Relaxed structures: ZrTiSnS6

One point defect at a time was put into ZrTiSnS6: Ti vacancy; Sn interstitial; H interstitial. The perfect cell has 36 atoms. Its lattice was held, and the atoms relaxed.

ZrTiSnS6 (P3m1), relaxed in r2SCAN+D3(BJ):
{"group": "P3m1", "cell": {"a": 3.589, "c": 17.459}, "sites": [["S", "1b", "1/3", "2/3", 0.2444], ["S", "1b", "1/3", "2/3", 0.5849], ["S", "1b", "1/3", "2/3", 0.925], ["S", "1c", "2/3", "1/3", 0.077], ["S", "1c", "2/3", "1/3", 0.4137], ["S", "1c", "2/3", "1/3", 0.7551], ["Sn", "1a", 0, 0, 0.67], ["Ti", "1a", 0, 0, 0.001], ["Zr", "1a", 0, 0, 0.3291]]}

ZrTiSnS6 (P3m1), relaxed in rVV10:
{"group": "P3m1", "cell": {"a": 3.638, "c": 17.39}, "sites": [["S", "1b", "1/3", "2/3", 0.0764], ["S", "1b", "1/3", "2/3", 0.4175], ["S", "1b", "1/3", "2/3", 0.7563], ["S", "1c", "2/3", "1/3", 0.2424], ["S", "1c", "2/3", "1/3", 0.5851], ["S", "1c", "2/3", "1/3", 0.9224], ["Sn", "1a", 0, 0, 0.3299], ["Ti", "1a", 0, 0, 0.9993], ["Zr", "1a", 0, 0, 0.6707]]}

A neutral Ti vacancy in ZrTiSnS6 (P3m1), 36-atom cell, spin-polarized, relaxed in r2SCAN+D3(BJ):
{"group": "P3m1", "cell": {"a": 7.177, "c": 17.459}, "sites": [["S", "1b", "1/3", "2/3", 0.2408], ["S", "1b", "1/3", "2/3", 0.5889], ["S", "1b", "1/3", "2/3", 0.9214], ["S", "1c", "2/3", "1/3", 0.0783], ["S", "1c", "2/3", "1/3", 0.4118], ["S", "1c", "2/3", "1/3", 0.7589], ["S", "3d", 0.1668, 0.3336, 0.7586], ["S", "3d", 0.1668, 0.3336, 0.4117], ["S", "3d", 0.1729, 0.3458, 0.0714], ["S", "3d", 0.3331, 0.1665, 0.2412], ["S", "3d", 0.3333, 0.1666, 0.5891], ["S", "3d", 0.347, 0.1735, 0.9281], ["Sn", "1a", 0, 0, 0.3263], ["Sn", "3d", 0.5002, 0.0003, 0.3263], ["Ti", "3d", 0.0001, 0.5001, 0.9999], ["Zr", "1a", 0, 0, 0.6742], ["Zr", "3d", 0.0001, 0.5001, 0.6737]]}

A neutral Ti vacancy in ZrTiSnS6 (P3m1), 36-atom cell, spin-polarized, relaxed in rVV10:
{"group": "P3m1", "cell": {"a": 7.276, "c": 17.39}, "sites": [["S", "1b", "1/3", "2/3", 0.2378], ["S", "1b", "1/3", "2/3", 0.5872], ["S", "1b", "1/3", "2/3", 0.9211], ["S", "1c", "2/3", "1/3", 0.0804], ["S", "1c", "2/3", "1/3", 0.4142], ["S", "1c", "2/3", "1/3", 0.7591], ["S", "3d", 0.1668, 0.3337, 0.7589], ["S", "3d", 0.1669, 0.3337, 0.4141], ["S", "3d", 0.1735, 0.3471, 0.0738], ["S", "3d", 0.333, 0.1665, 0.2385], ["S", "3d", 0.3331, 0.1666, 0.5874], ["S", "3d", 0.3488, 0.1744, 0.9278], ["Sn", "1a", 0, 0, 0.3262], ["Sn", "3d", 0.5002, 0.0005, 0.3261], ["Ti", "3d", 0.0005, 0.5003, 0.0007], ["Zr", "1a", 0, 0, 0.6737], ["Zr", "3d", 0.0001, 0.5, 0.673]]}

A neutral Sn interstitial in ZrTiSnS6 (P3m1), 36-atom cell, spin-polarized, relaxed in r2SCAN+D3(BJ):
{"group": "P3m1", "cell": {"a": 7.177, "c": 17.459}, "sites": [["S", "1b", "1/3", "2/3", 0.2283], ["S", "1b", "1/3", "2/3", 0.599], ["S", "1b", "1/3", "2/3", 0.9252], ["S", "1c", "2/3", "1/3", 0.0763], ["S", "1c", "2/3", "1/3", 0.3989], ["S", "1c", "2/3", "1/3", 0.7686], ["S", "3d", 0.1666, 0.3331, 0.0761], ["S", "3d", 0.1692, 0.3384, 0.3981], ["S", "3d", 0.1696, 0.3391, 0.7736], ["S", "3d", 0.3315, 0.1658, 0.6017], ["S", "3d", 0.3339, 0.1669, 0.925], ["S", "3d", 0.3351, 0.1675, 0.2264], ["Sn", "1a", 0, 0, 0.3065], ["Sn", "1a", 0, 0, 0.5037], ["Sn", "3d", 0.5018, 0.0037, 0.3109], ["Ti", "1a", 0, 0, 0.9998], ["Ti", "3d", 0.0002, 0.5001, 0.0006], ["Zr", "1a", 0, 0, 0.6978], ["Zr", "3d", 0.0047, 0.5024, 0.6868]]}

A neutral Sn interstitial in ZrTiSnS6 (P3m1), 36-atom cell, spin-polarized, relaxed in rVV10:
{"group": "P3m1", "cell": {"a": 7.276, "c": 17.39}, "sites": [["S", "1b", "1/3", "2/3", 0.2264], ["S", "1b", "1/3", "2/3", 0.5984], ["S", "1b", "1/3", "2/3", 0.9242], ["S", "1c", "2/3", "1/3", 0.0761], ["S", "1c", "2/3", "1/3", 0.402], ["S", "1c", "2/3", "1/3", 0.7699], ["S", "3d", 0.1666, 0.3332, 0.0771], ["S", "3d", 0.1692, 0.3385, 0.7744], ["S", "3d", 0.1718, 0.3436, 0.4011], ["S", "3d", 0.3339, 0.1669, 0.6016], ["S", "3d", 0.3341, 0.167, 0.9245], ["S", "3d", 0.3375, 0.1688, 0.2235], ["Sn", "1a", 0, 0, 0.3041], ["Sn", "1a", 0, 0, 0.5001], ["Sn", "3d", 0.5022, 0.0044, 0.3111], ["Ti", "1a", 0, 0, 0.9933], ["Ti", "3d", 0.0059, 0.503, 0.0028], ["Zr", "1a", 0, 0, 0.6979], ["Zr", "3d", 0.0044, 0.5022, 0.687]]}

A neutral H interstitial in ZrTiSnS6 (P3m1), 36-atom cell, spin-polarized, relaxed in r2SCAN+D3(BJ):
{"group": "P3m1", "cell": {"a": 7.177, "c": 17.459}, "sites": [["H", "1a", 0, 0, 0.5641], ["S", "1b", "1/3", "2/3", 0.2429], ["S", "1b", "1/3", "2/3", 0.5828], ["S", "1b", "1/3", "2/3", 0.9221], ["S", "1c", "2/3", "1/3", 0.0736], ["S", "1c", "2/3", "1/3", 0.413], ["S", "1c", "2/3", "1/3", 0.7531], ["S", "3d", 0.1665, 0.333, 0.4129], ["S", "3d", 0.1672, 0.3343, 0.0734], ["S", "3d", 0.1693, 0.3386, 0.7555], ["S", "3d", 0.3309, 0.1654, "7/12"], ["S", "3d", 0.3325, 0.1662, 0.9213], ["S", "3d", 0.3336, 0.1668, 0.2427], ["Sn", "1a", 0, 0, 0.3274], ["Sn", "3d", 0.5001, 0.0002, 0.3278], ["Ti", "1a", 0, 0, 0.0055], ["Ti", "3d", 0.503, 0.0061, 0.9947], ["Zr", "1a", 0, 0, 0.6761], ["Zr", "3d", 0.0011, 0.5006, 0.6686]]}

A neutral H interstitial in ZrTiSnS6 (P3m1), 36-atom cell, spin-polarized, relaxed in rVV10:
{"group": "P3m1", "cell": {"a": 7.276, "c": 17.39}, "sites": [["H", "1a", 0, 0, 0.5622], ["S", "1b", "1/3", "2/3", 0.2403], ["S", "1b", "1/3", "2/3", 0.5821], ["S", "1b", "1/3", "2/3", 0.9221], ["S", "1c", "2/3", "1/3", 0.0751], ["S", "1c", "2/3", "1/3", 0.4153], ["S", "1c", "2/3", "1/3", 0.7544], ["S", "3d", 0.1666, 0.3333, 0.4152], ["S", "3d", 0.1671, 0.3341, 0.0747], ["S", "3d", 0.1687, 0.3375, 0.7563], ["S", "3d", 0.3331, 0.1666, 0.9205], ["S", "3d", 0.3336, 0.1668, 0.2402], ["S", "3d", 0.3339, 0.1669, 0.5821], ["Sn", "1a", 0, 0, 0.3274], ["Sn", "3d", 0.5001, 0.0003, 0.3277], ["Ti", "1a", 0, 0, 0.0098], ["Ti", "3d", 0.5048, 0.0095, 0.9936], ["Zr", "1a", 0, 0, 0.6754], ["Zr", "3d", 0.0011, 0.5005, 0.6688]]}
